Relaxed structures: In2O3

In In2O3, one In atom in 12 was replaced by Zn, Sn or Pb. All runs used one cell of 30 atoms, in which the atoms and the lattice relaxed.

Pb substituting for In in In2O3 (R-3c), 1 in 12, relaxed in PBEsol (VASP):
30
Lattice="-2.7775 4.8108 0 2.7775 4.8108 0 0 0 -14.6218" pbc="T T T"
In 0 3.207 -14.243
O 0.82 4.993 -13.397
O -1.641 6.415 -13.397
O 0.821 7.836 -13.397
In 0 0 -12.556
In 0 6.414 -11.841
O -0.822 1.424 -10.983
O 1.955 3.387 -10.983
O -1.133 4.811 -10.983
In 0 3.207 -10.141
In 0 0 -9.442
O 0.818 1.774 -8.557
O -1.65 3.215 -8.557
O 0.832 4.632 -8.557
In 0 6.414 -7.707
In 0 3.207 -7.035
O -0.713 4.989 -6.101
O 1.591 6.509 -6.101
O -0.878 7.745 -6.101
Pb 0 0 -5.286
In 0 6.414 -4.481
O 1.12 4.821 -3.601
O -1.94 6.241 -3.601
O 0.82 8.181 -3.601
In 0 3.207 -2.731
In 0 0 -2.042
O -0.819 1.782 -1.189
O 1.644 3.211 -1.189
O -0.825 4.629 -1.189
In 0 6.414 -0.341
